TlGaSTe (Pm)

TlGaSTe was derived from InGaSTe (Pm; itself made from InS by substitution) by replacing In by Tl.

Method
GPAW relaxed the cell in PBE, with GPAW's PBE PAW data sets, plane waves to 550 eV, Gaussian smearing of 0.1 eV. That geometry also served for the hybrid HSE06@PBE (GPAW). A copy was also relaxed with the machine-learned potential PET-OMat-S.

Computing times, on virtual CPUs of a shared server
Method | k-points | One run
PBE (GPAW) | 6×9×4 | 2.2 min on 6 CPUs
r2SCAN (GPAW) | 6×9×4 | 4.7 min on 8 CPUs
HSE06@PBE (GPAW) | 4×5×2 | 2.5 min on 4 CPUs
PET-OMat-S | n/a | under 1 s on 1 CPU
One run is the wall time to compute the 8-atom cell from scratch, at fixed geometry with those k-points, plus any analysis of its bands, orbitals and charges, which differs between methods.

The HSE06@PBE k-mesh misses a band edge, which was reached by a step of 0.14 eV along the PBE bands. Spin-orbit coupling is left out of the properties listed below, though the crystal holds Te and Tl. The formation energy's elemental references include the S8 molecule.

Structure
data_TlGaSTe
_symmetry_space_group_name_H-M 'Pm'
_symmetry_Int_Tables_number 6
_cell_length_a 6.112
_cell_length_b 4.14
_cell_length_c 10.182
_cell_angle_alpha 90
_cell_angle_beta 91.35
_cell_angle_gamma 90
loop_
_atom_site_label
_atom_site_fract_x
_atom_site_fract_y
_atom_site_fract_z
S1 0.2921 0.5 0.1652
S2 0.8491 0 0.2993
Ga1 0.9507 0 0.8917
Ga2 0.0932 0 0.1247
Tl1 0.4421 0.5 0.628
Tl2 0.6007 0.5 0.3569
Te1 0.6657 0.5 0.8843
Te2 0.1063 0 0.6498

Properties
Property | Method and value
Band gap (eV) | PBE gives 0.33, HSE06@PBE gives 0.75
Formation energy (eV/atom) | PBE gives −0.234, PET-OMat-S gives −0.233
Volume per atom (Å³) | PBE gives 32.20, PET-OMat-S gives 30.56
Bulk modulus (GPa) | PET-OMat-S gives 14

In PBE the gap is indirect; the valence edge is mainly S p and Te p; the conduction edge is mainly Te p and Tl s. Local-orbital PBEsol in the program SIESTA has no result, as its relaxation didn't settle in 14 steps.

Stability
At 0 K, PET-OMat-S finds no imaginary vibration in a supercell of 64 atoms.